Relaxed structures: LiSr3IrO6

In LiSr3IrO6, one Sr atom in 12 was replaced by Na, Ba or La. All runs used one cell of 44 atoms, in which the atoms and the lattice relaxed.

LiSr3IrO6 (R-3c), spin-polarized, relaxed in HSE06:
{"group": "R-3c", "cell": {"a": 9.655, "c": 11.093}, "sites": [["Ir", "6b", 0, 0, 0], ["Li", "6a", 0, 0, 0.25], ["O", "36f", 0.0233, 0.1751, 0.896], ["Sr", "18e", 0, 0.3564, 0.75]]}

Na substituting for Sr in LiSr3IrO6 (R-3c), 1 in 12, spin-polarized, relaxed in r2SCAN:
{"group": "C2", "cell": {"a": 15.792, "b": 9.624, "c": 9.212, "beta": 122.24}, "sites": [["Ir", "4c", 0.1248, 0.1254, 0.3732], ["Ir", "4c", 0.1249, 0.625, 0.875], ["Li", "2a", 0, 0.6335, 0], ["Li", "2b", 0, 0.1227, 0.5], ["Li", "4c", 0.2487, 0.1196, 0.2472], ["Na", "2a", 0, 0.2779, 0], ["O", "4c", 0.0132, 0.1924, 0.7457], ["O", "4c", 0.0155, 0.6923, 0.2456], ["O", "4c", 0.0819, 0.9628, 0.4497], ["O", "4c", 0.0839, 0.4646, 0.9484], ["O", "4c", 0.1024, 0.5266, 0.6676], ["O", "4c", 0.1041, 0.0233, 0.1743], ["O", "4c", 0.1476, 0.2221, 0.5796], ["O", "4c", 0.1484, 0.7243, 0.0823], ["O", "4c", 0.1663, 0.7881, 0.8017], ["O", "4c", 0.17, 0.2856, 0.3031], ["O", "4c", 0.2344, 0.0582, 0.0046], ["O", "4c", 0.2354, 0.557, 0.5016], ["Sr", "2b", 0, 0.7645, 0.5], ["Sr", "4c", 0.0692, 0.4444, 0.3857], ["Sr", "4c", 0.07, 0.9498, 0.8933], ["Sr", "4c", 0.1784, 0.3028, 0.8603], ["Sr", "4c", 0.1798, 0.8034, 0.3603], ["Sr", "4c", 0.2494, 0.4832, 0.2488]]}

Na substituting for Sr in LiSr3IrO6 (R-3c), 1 in 12, spin-polarized, relaxed in PBEsol:
{"group": "C2", "cell": {"a": 15.711, "b": 9.564, "c": 9.161, "beta": 122.37}, "sites": [["Ir", "4c", 0.1247, 0.6257, 0.8745], ["Ir", "4c", 0.1252, 0.1249, 0.3743], ["Li", "2a", 0, 0.6207, 0], ["Li", "2b", 0, 0.1243, 0.5], ["Li", "4c", 0.2482, 0.1244, 0.2478], ["Na", "2a", 0, 0.2758, 0], ["O", "4c", 0.0137, 0.1918, 0.745], ["O", "4c", 0.0157, 0.692, 0.246], ["O", "4c", 0.0823, 0.9615, 0.4501], ["O", "4c", 0.0828, 0.4633, 0.9493], ["O", "4c", 0.1008, 0.5274, 0.6669], ["O", "4c", 0.1037, 0.0224, 0.173], ["O", "4c", 0.1486, 0.223, 0.5821], ["O", "4c", 0.1497, 0.7241, 0.0821], ["O", "4c", 0.167, 0.7904, 0.8003], ["O", "4c", 0.1709, 0.2861, 0.3046], ["O", "4c", 0.2343, 0.5567, 0.501], ["O", "4c", 0.2347, 0.0593, 0.0049], ["Sr", "2b", 0, 0.7659, 0.5], ["Sr", "4c", 0.0696, 0.4434, 0.3857], ["Sr", "4c", 0.0702, 0.9501, 0.8933], ["Sr", "4c", 0.1776, 0.3035, 0.8608], ["Sr", "4c", 0.1798, 0.8037, 0.3597], ["Sr", "4c", 0.2491, 0.4831, 0.2487]]}

Na substituting for Sr in LiSr3IrO6 (R-3c), 1 in 12, spin-polarized, relaxed in HSE06:
{"group": "C2", "cell": {"a": 15.791, "b": 9.61, "c": 9.224, "beta": 122.16}, "sites": [["Ir", "4c", 0.1245, 0.1258, 0.3736], ["Ir", "4c", 0.125, 0.6252, 0.875], ["Li", "2a", 0, 0.6468, 0], ["Li", "2b", 0, 0.1327, 0.5], ["Li", "4c", 0.2488, 0.6063, 0.7528], ["Na", "2a", 0, 0.2787, 0], ["O", "4c", 0.0127, 0.191, 0.7443], ["O", "4c", 0.0156, 0.6932, 0.2471], ["O", "4c", 0.0847, 0.9651, 0.4504], ["O", "4c", 0.086, 0.466, 0.9468], ["O", "4c", 0.1041, 0.526, 0.6683], ["O", "4c", 0.1046, 0.0224, 0.1766], ["O", "4c", 0.1466, 0.222, 0.5787], ["O", "4c", 0.1473, 0.7256, 0.0814], ["O", "4c", 0.1649, 0.7866, 0.8018], ["O", "4c", 0.1672, 0.2841, 0.3057], ["O", "4c", 0.234, 0.0582, 0.0036], ["O", "4c", 0.2364, 0.5567, 0.5015], ["Sr", "2b", 0, 0.765, 0.5], ["Sr", "4c", 0.0689, 0.4472, 0.3885], ["Sr", "4c", 0.0709, 0.9503, 0.8964], ["Sr", "4c", 0.1786, 0.3017, 0.8585], ["Sr", "4c", 0.1791, 0.802, 0.3575], ["Sr", "4c", 0.249, 0.483, 0.2476]]}

Ba substituting for Sr in LiSr3IrO6 (R-3c), 1 in 12, spin-polarized, relaxed in r2SCAN:
{"group": "C2", "cell": {"a": 15.812, "b": 9.674, "c": 9.398, "beta": 122.77}, "sites": [["Ba", "2a", 0, 0.2614, 0], ["Ir", "4c", 0.1262, 0.6284, 0.8743], ["Ir", "4c", 0.1268, 0.1218, 0.3807], ["Li", "2a", 0, 0.6229, 0], ["Li", "2b", 0, 0.1438, 0.5], ["Li", "4c", 0.2437, 0.6181, 0.7315], ["O", "4c", 0.0124, 0.6913, 0.2482], ["O", "4c", 0.0154, 0.1893, 0.7353], ["O", "4c", 0.084, 0.4635, 0.9481], ["O", "4c", 0.0854, 0.9594, 0.448], ["O", "4c", 0.104, 0.5315, 0.6676], ["O", "4c", 0.1056, 0.022, 0.1754], ["O", "4c", 0.1463, 0.7236, 0.079], ["O", "4c", 0.1486, 0.2211, 0.5846], ["O", "4c", 0.1677, 0.7951, 0.8003], ["O", "4c", 0.1711, 0.2834, 0.3154], ["O", "4c", 0.2313, 0.5547, 0.4986], ["O", "4c", 0.2361, 0.0645, 0.0032], ["Sr", "2b", 0, 0.7673, 0.5], ["Sr", "4c", 0.0688, 0.4439, 0.3931], ["Sr", "4c", 0.071, 0.9464, 0.8928], ["Sr", "4c", 0.1795, 0.3071, 0.8561], ["Sr", "4c", 0.18, 0.8024, 0.3559], ["Sr", "4c", 0.2488, 0.4847, 0.2493]]}

Ba substituting for Sr in LiSr3IrO6 (R-3c), 1 in 12, spin-polarized, relaxed in PBEsol:
{"group": "C2", "cell": {"a": 15.76, "b": 9.599, "c": 9.28, "beta": 122.63}, "sites": [["Ba", "2a", 0, 0.2631, 0], ["Ir", "4c", 0.1261, 0.6271, 0.8743], ["Ir", "4c", 0.1266, 0.1233, 0.3804], ["Li", "2a", 0, 0.6308, 0], ["Li", "2b", 0, 0.1254, 0.5], ["Li", "4c", 0.2486, 0.6232, 0.7445], ["O", "4c", 0.0142, 0.1901, 0.7345], ["O", "4c", 0.015, 0.6915, 0.2475], ["O", "4c", 0.0835, 0.9592, 0.4522], ["O", "4c", 0.0847, 0.4629, 0.9472], ["O", "4c", 0.1025, 0.0233, 0.1739], ["O", "4c", 0.1028, 0.5291, 0.668], ["O", "4c", 0.1477, 0.7239, 0.0796], ["O", "4c", 0.1515, 0.2217, 0.586], ["O", "4c", 0.1677, 0.7923, 0.8013], ["O", "4c", 0.1721, 0.2876, 0.3111], ["O", "4c", 0.233, 0.0617, 0.0035], ["O", "4c", 0.2331, 0.5565, 0.5006], ["Sr", "2b", 0, 0.7666, 0.5], ["Sr", "4c", 0.0705, 0.4452, 0.3931], ["Sr", "4c", 0.0706, 0.9455, 0.8909], ["Sr", "4c", 0.1788, 0.8035, 0.3586], ["Sr", "4c", 0.1798, 0.3053, 0.8567], ["Sr", "4c", 0.25, 0.9841, 0.7506]]}

Ba substituting for Sr in LiSr3IrO6 (R-3c), 1 in 12, spin-polarized, relaxed in HSE06:
{"group": "C2", "cell": {"a": 15.781, "b": 9.667, "c": 9.406, "beta": 122.81}, "sites": [["Ba", "2a", 0, 0.2623, 0], ["Ir", "4c", 0.1261, 0.6289, 0.8742], ["Ir", "4c", 0.1266, 0.1215, 0.3808], ["Li", "2a", 0, 0.62, 0], ["Li", "2b", 0, 0.1494, 0.5], ["Li", "4c", 0.2428, 0.6153, 0.7273], ["O", "4c", 0.0113, 0.69, 0.2486], ["O", "4c", 0.0151, 0.1885, 0.7362], ["O", "4c", 0.0843, 0.4639, 0.9483], ["O", "4c", 0.0868, 0.9599, 0.447], ["O", "4c", 0.1045, 0.5318, 0.6687], ["O", "4c", 0.106, 0.0222, 0.1765], ["O", "4c", 0.1461, 0.7243, 0.0775], ["O", "4c", 0.1477, 0.2209, 0.5835], ["O", "4c", 0.1664, 0.7961, 0.7999], ["O", "4c", 0.1699, 0.2816, 0.3165], ["O", "4c", 0.2313, 0.5553, 0.4974], ["O", "4c", 0.2377, 0.0662, 0.0035], ["Sr", "2b", 0, 0.7685, 0.5], ["Sr", "4c", 0.0692, 0.4444, 0.3946], ["Sr", "4c", 0.0718, 0.9471, 0.8951], ["Sr", "4c", 0.1786, 0.3069, 0.8546], ["Sr", "4c", 0.1799, 0.8016, 0.3537], ["Sr", "4c", 0.2486, 0.4835, 0.2489]]}

Ba substituting for Sr in LiSr3IrO6 (R-3c), 1 in 12, spin-polarized, relaxed in HISS:
{"group": "C2", "cell": {"a": 15.724, "b": 9.639, "c": 9.37, "beta": 122.71}, "sites": [["Ba", "2a", 0, 0.2629, 0], ["Ir", "4c", 0.126, 0.6288, 0.874], ["Ir", "4c", 0.1266, 0.1215, 0.3811], ["Li", "2a", 0, 0.6213, 0], ["Li", "2b", 0, 0.1472, 0.5], ["Li", "4c", 0.2424, 0.6162, 0.7275], ["O", "4c", 0.0107, 0.6901, 0.248], ["O", "4c", 0.0145, 0.1885, 0.7354], ["O", "4c", 0.0844, 0.4644, 0.9475], ["O", "4c", 0.0868, 0.9608, 0.4471], ["O", "4c", 0.1043, 0.5319, 0.6692], ["O", "4c", 0.1054, 0.0227, 0.1771], ["O", "4c", 0.1462, 0.724, 0.077], ["O", "4c", 0.1484, 0.2202, 0.5834], ["O", "4c", 0.1666, 0.7954, 0.8003], ["O", "4c", 0.1699, 0.2809, 0.3171], ["O", "4c", 0.2318, 0.5554, 0.4979], ["O", "4c", 0.2383, 0.0661, 0.0043], ["Sr", "2b", 0, 0.7693, 0.5], ["Sr", "4c", 0.0696, 0.4446, 0.3952], ["Sr", "4c", 0.0724, 0.9476, 0.8958], ["Sr", "4c", 0.1784, 0.3064, 0.854], ["Sr", "4c", 0.1792, 0.8013, 0.3532], ["Sr", "4c", 0.2483, 0.4828, 0.2487]]}

La substituting for Sr in LiSr3IrO6 (R-3c), 1 in 12, spin-polarized, relaxed in r2SCAN:
{"group": "C2", "cell": {"a": 15.747, "b": 9.629, "c": 9.379, "beta": 123.2}, "sites": [["Ir", "4c", 0.1244, 0.1255, 0.3729], ["Ir", "4c", 0.1248, 0.6237, 0.8758], ["La", "2a", 0, 0.2685, 0], ["Li", "2a", 0, 0.6239, 0], ["Li", "2b", 0, 0.1204, 0.5], ["Li", "4c", 0.248, 0.6287, 0.75], ["O", "4c", 0.0148, 0.6884, 0.2481], ["O", "4c", 0.0167, 0.1909, 0.757], ["O", "4c", 0.08, 0.4555, 0.9498], ["O", "4c", 0.0807, 0.9598, 0.4449], ["O", "4c", 0.1026, 0.0323, 0.1626], ["O", "4c", 0.1037, 0.5275, 0.669], ["O", "4c", 0.1445, 0.2212, 0.5803], ["O", "4c", 0.1459, 0.721, 0.0829], ["O", "4c", 0.1641, 0.2936, 0.2947], ["O", "4c", 0.1688, 0.7883, 0.8025], ["O", "4c", 0.2356, 0.5621, 0.5042], ["O", "4c", 0.2361, 0.0581, 0.9995], ["Sr", "2b", 0, 0.7657, 0.5], ["Sr", "4c", 0.0698, 0.9419, 0.8908], ["Sr", "4c", 0.0702, 0.4449, 0.3956], ["Sr", "4c", 0.1804, 0.8062, 0.3571], ["Sr", "4c", 0.1814, 0.3059, 0.8576], ["Sr", "4c", 0.2484, 0.9851, 0.7475]]}

La substituting for Sr in LiSr3IrO6 (R-3c), 1 in 12, spin-polarized, relaxed in PBEsol:
{"group": "C2", "cell": {"a": 15.775, "b": 9.543, "c": 9.219, "beta": 122.85}, "sites": [["Ir", "4c", 0.1241, 0.1258, 0.3723], ["Ir", "4c", 0.1247, 0.6235, 0.8759], ["La", "2a", 0, 0.2678, 0], ["Li", "2a", 0, 0.6268, 0], ["Li", "2b", 0, 0.1234, 0.5], ["Li", "4c", 0.2493, 0.6255, 0.752], ["O", "4c", 0.0161, 0.6909, 0.2462], ["O", "4c", 0.018, 0.1926, 0.7556], ["O", "4c", 0.0802, 0.4566, 0.9512], ["O", "4c", 0.0811, 0.9606, 0.447], ["O", "4c", 0.0997, 0.0308, 0.1618], ["O", "4c", 0.1007, 0.5256, 0.6683], ["O", "4c", 0.1471, 0.2233, 0.5803], ["O", "4c", 0.1488, 0.7217, 0.0842], ["O", "4c", 0.1638, 0.2928, 0.2923], ["O", "4c", 0.1682, 0.7876, 0.8007], ["O", "4c", 0.2345, 0.0564, 0.0019], ["O", "4c", 0.2348, 0.5601, 0.506], ["Sr", "2b", 0, 0.7657, 0.5], ["Sr", "4c", 0.0706, 0.9427, 0.8895], ["Sr", "4c", 0.0713, 0.4471, 0.3941], ["Sr", "4c", 0.1796, 0.8048, 0.359], ["Sr", "4c", 0.1809, 0.3048, 0.8593], ["Sr", "4c", 0.2484, 0.9851, 0.7479]]}

La substituting for Sr in LiSr3IrO6 (R-3c), 1 in 12, spin-polarized, relaxed in HSE06:
{"group": "C2", "cell": {"a": 15.711, "b": 9.623, "c": 9.38, "beta": 123.25}, "sites": [["Ir", "4c", 0.124, 0.1255, 0.3719], ["Ir", "4c", 0.1247, 0.6239, 0.876], ["La", "2a", 0, 0.2684, 0], ["Li", "2a", 0, 0.6195, 0], ["Li", "2b", 0, 0.1236, 0.5], ["Li", "4c", 0.2488, 0.6292, 0.7448], ["O", "4c", 0.013, 0.6865, 0.2478], ["O", "4c", 0.0171, 0.1903, 0.7588], ["O", "4c", 0.0799, 0.4564, 0.9498], ["O", "4c", 0.0813, 0.9591, 0.4431], ["O", "4c", 0.1035, 0.5279, 0.6709], ["O", "4c", 0.1036, 0.0327, 0.1622], ["O", "4c", 0.1437, 0.2208, 0.5799], ["O", "4c", 0.1454, 0.721, 0.0809], ["O", "4c", 0.163, 0.2936, 0.294], ["O", "4c", 0.1683, 0.788, 0.8033], ["O", "4c", 0.2355, 0.5635, 0.5049], ["O", "4c", 0.2385, 0.0592, 0.9987], ["Sr", "2b", 0, 0.7677, 0.5], ["Sr", "4c", 0.0698, 0.9435, 0.8916], ["Sr", "4c", 0.0713, 0.4436, 0.3981], ["Sr", "4c", 0.1802, 0.3056, 0.8556], ["Sr", "4c", 0.1806, 0.8059, 0.3557], ["Sr", "4c", 0.248, 0.9842, 0.745]]}
